Relaxed structures: CsKPt2O4

Films of CsKPt2O4 with (010) faces were cut to different thicknesses. Each has the bulk's composition, and bare surfaces. Indices refer to the conventional cell of the ordered crystal (Amm2). The in-plane lattice was held at the bulk's, and all atoms relaxed.

CsKPt2O4 (Amm2), relaxed in PBEsol:
{"group": "Amm2", "cell": {"a": 6.066, "b": 5.1, "c": 11.667}, "sites": [["Cs", "2a", 0, 0, 0.0045], ["K", "2b", 0.5, 0, 0.3884], ["O", "4c", 0.2475, 0, 0.5857], ["O", "4c", 0.2554, 0, 0.7982], ["Pt", "2a", 0, 0, 0.6945], ["Pt", "2b", 0.5, 0, 0.6901]]}

The (010) surface of CsKPt2O4 (Amm2), 5.1 Å film, relaxed in r2SCAN:
16
Lattice="11.9083 0 0 0 6.0638 0 0 0 15.5499" pbc="T T F"
Cs 5.581 0 5.974
K 11.011 3.032 6.692
Pt 2.297 0 7.342
O 3.524 1.529 7.268
Pt 2.274 3.032 7.344
O 3.524 4.534 7.268
O 1.049 1.503 7.43
O 1.049 4.561 7.43
O 7.003 1.503 8.12
O 7.003 4.561 8.12
Pt 8.251 0 8.208
Pt 8.229 3.032 8.206
O 9.478 1.529 8.282
O 9.478 4.534 8.282
K 5.057 3.032 8.858
Cs 11.535 0 9.576

The (010) surface of CsKPt2O4 (Amm2), 5.1 Å film, relaxed in PBEsol:
16
Lattice="11.667 0 0 0 6.0662 0 0 0 15.5499" pbc="T T F"
Cs 5.574 0 6.057
K 10.707 3.033 6.715
O 3.464 1.534 7.114
O 3.464 4.532 7.114
Pt 2.25 0 7.177
Pt 2.22 3.033 7.18
O 1.007 1.5 7.258
O 1.007 4.566 7.258
O 6.841 1.5 8.292
O 6.841 4.566 8.292
Pt 8.083 0 8.373
O 9.298 1.534 8.435
Pt 8.053 3.033 8.37
O 9.298 4.532 8.435
K 4.874 3.033 8.835
Cs 11.408 0 9.493

The (010) surface of CsKPt2O4 (Amm2), 7.6 Å film, relaxed in r2SCAN:
24
Lattice="11.9083 0 0 0 6.0638 0 0 0 18.0999" pbc="T T F"
Cs 5.903 0 6.494
O 1.048 1.506 6.574
O 1.048 4.558 6.574
Pt 2.3 0 6.667
Pt 2.271 3.032 6.701
O 3.516 1.535 6.828
O 3.516 4.529 6.828
K 10.832 3.032 6.98
Pt 8.25 0 9.05
Cs 11.89 0 9.05
O 6.944 1.483 9.05
O 9.479 1.566 9.05
K 4.63 3.032 9.05
Pt 8.169 3.032 9.05
O 9.479 4.497 9.05
O 6.944 4.581 9.05
K 10.832 3.032 11.12
O 3.516 1.535 11.271
O 3.516 4.529 11.271
Pt 2.3 0 11.433
Pt 2.271 3.032 11.399
O 1.048 1.506 11.526
O 1.048 4.558 11.526
Cs 5.903 0 11.606

The (010) surface of CsKPt2O4 (Amm2), 7.6 Å film, relaxed in PBEsol:
24
Lattice="11.667 0 0 0 6.0662 0 0 0 18.0999" pbc="T T F"
Cs 5.798 0 6.506
Pt 2.253 0 6.631
O 1.009 1.507 6.555
O 1.009 4.56 6.555
Pt 2.225 3.033 6.66
O 3.461 1.535 6.77
O 3.461 4.531 6.77
K 10.594 3.033 6.968
Cs 0.016 0 9.05
Pt 8.084 0 9.05
O 6.789 1.485 9.05
O 9.301 1.564 9.05
K 4.512 3.033 9.05
Pt 8.004 3.033 9.05
O 9.301 4.502 9.05
O 6.789 4.581 9.05
K 10.594 3.033 11.132
O 3.461 1.535 11.33
O 3.461 4.531 11.33
Pt 2.225 3.033 11.44
Pt 2.253 0 11.469
O 1.009 1.507 11.545
O 1.009 4.56 11.545
Cs 5.798 0 11.594

The (010) surface of CsKPt2O4 (Amm2), 10.2 Å film, relaxed in r2SCAN:
32
Lattice="11.9083 0 0 0 6.0638 0 0 0 20.6498" pbc="T T F"
Cs 5.83 0 6.314
O 1.066 1.503 6.798
O 1.066 4.561 6.798
Pt 2.312 0 6.912
Pt 2.283 3.032 6.933
K 10.865 3.032 6.949
O 3.528 1.533 7.077
O 3.528 4.53 7.077
O 6.964 1.494 8.75
O 6.964 4.57 8.75
Pt 8.254 0 8.788
O 9.474 1.554 8.846
Pt 8.189 3.032 8.804
O 9.474 4.51 8.846
K 4.664 3.032 9.141
Cs 11.882 0 9.358
Cs 5.928 0 11.292
K 10.619 3.032 11.509
O 3.52 1.554 11.803
Pt 2.234 3.032 11.845
O 3.52 4.51 11.803
Pt 2.3 0 11.862
O 1.009 1.494 11.9
O 1.009 4.57 11.9
O 9.483 1.533 13.572
O 9.483 4.53 13.572
Pt 8.266 0 13.738
K 4.911 3.032 13.701
Pt 8.237 3.032 13.716
O 7.02 1.503 13.851
O 7.02 4.561 13.851
Cs 11.784 0 14.336

The (010) surface of CsKPt2O4 (Amm2), 10.2 Å film, relaxed in PBEsol:
32
Lattice="11.667 0 0 0 6.0662 0 0 0 20.6498" pbc="T T F"
Cs 5.745 0 6.319
O 1.028 1.503 6.725
O 1.028 4.563 6.725
Pt 2.264 0 6.819
Pt 2.237 3.033 6.833
K 10.623 3.033 6.912
O 3.474 1.534 6.956
O 3.474 4.532 6.956
Pt 8.081 0 8.793
O 6.801 1.495 8.78
O 9.293 1.551 8.822
Pt 8.02 3.033 8.808
O 9.293 4.515 8.822
O 6.801 4.571 8.78
K 4.551 3.033 9.075
Cs 0.01 0 9.306
Cs 5.844 0 11.344
K 10.384 3.033 11.575
O 3.46 1.551 11.828
Pt 2.186 3.033 11.842
O 3.46 4.515 11.828
Pt 2.247 0 11.857
O 0.968 1.495 11.87
O 0.968 4.571 11.87
O 9.307 1.534 13.694
K 4.79 3.033 13.737
O 9.307 4.532 13.694
Pt 8.098 0 13.831
Pt 8.07 3.033 13.817
O 6.861 1.503 13.925
O 6.861 4.563 13.925
Cs 11.579 0 14.33

The (010) surface of CsKPt2O4 (Amm2), 12.7 Å film, relaxed in r2SCAN:
40
Lattice="11.9083 0 0 0 6.0638 0 0 0 23.1997" pbc="T T F"
Cs 5.884 0 6.417
O 1.067 1.505 6.693
O 1.067 4.558 6.693
Pt 2.315 0 6.799
Pt 2.287 3.032 6.827
O 3.529 1.534 6.965
O 3.529 4.53 6.965
K 10.868 3.032 7.1
O 6.948 1.489 8.894
O 6.948 4.575 8.894
Pt 8.238 0 8.975
Pt 8.166 3.032 8.988
O 9.456 1.561 9.077
O 9.456 4.503 9.077
Cs 11.882 0 9.204
K 4.647 3.032 9.151
Pt 2.347 0 11.6
Cs 6.029 0 11.6
O 1.06 1.505 11.6
O 3.565 1.551 11.6
Pt 2.29 3.032 11.6
K 10.503 3.032 11.6
O 3.565 4.513 11.6
O 1.06 4.559 11.6
Cs 11.882 0 13.996
K 4.647 3.032 14.049
O 9.456 1.561 14.123
O 9.456 4.503 14.123
Pt 8.238 0 14.225
Pt 8.166 3.032 14.211
O 6.948 1.489 14.306
O 6.948 4.575 14.306
K 10.868 3.032 16.1
O 3.529 1.534 16.235
O 3.529 4.53 16.235
Pt 2.315 0 16.401
Pt 2.287 3.032 16.373
O 1.067 1.505 16.507
O 1.067 4.558 16.507
Cs 5.884 0 16.783

The (010) surface of CsKPt2O4 (Amm2), 12.7 Å film, relaxed in PBEsol:
40
Lattice="11.667 0 0 0 6.0662 0 0 0 23.1997" pbc="T T F"
Cs 5.785 0 6.414
O 1.027 1.506 6.628
O 1.027 4.56 6.628
Pt 2.265 0 6.72
Pt 2.239 3.033 6.742
O 3.473 1.534 6.865
O 3.473 4.532 6.865
K 10.626 3.033 7.029
O 6.794 1.492 8.895
O 6.794 4.574 8.895
Pt 8.073 0 8.95
O 9.284 1.557 9.02
Pt 8.005 3.033 8.961
O 9.284 4.51 9.02
K 4.529 3.033 9.107
Cs 0.009 0 9.166
Pt 2.288 0 11.6
Cs 5.925 0 11.6
O 1.013 1.505 11.6
O 3.498 1.547 11.6
Pt 2.235 3.033 11.6
K 10.307 3.033 11.6
O 3.498 4.519 11.6
O 1.013 4.561 11.6
Cs 0.009 0 14.034
K 4.529 3.033 14.092
Pt 8.073 0 14.25
O 9.284 1.557 14.18
Pt 8.005 3.033 14.239
O 9.284 4.51 14.18
O 6.794 1.492 14.305
O 6.794 4.574 14.305
K 10.626 3.033 16.171
O 3.473 1.534 16.334
O 3.473 4.532 16.334
Pt 2.265 0 16.48
Pt 2.239 3.033 16.458
O 1.027 1.506 16.572
O 1.027 4.56 16.572
Cs 5.785 0 16.786
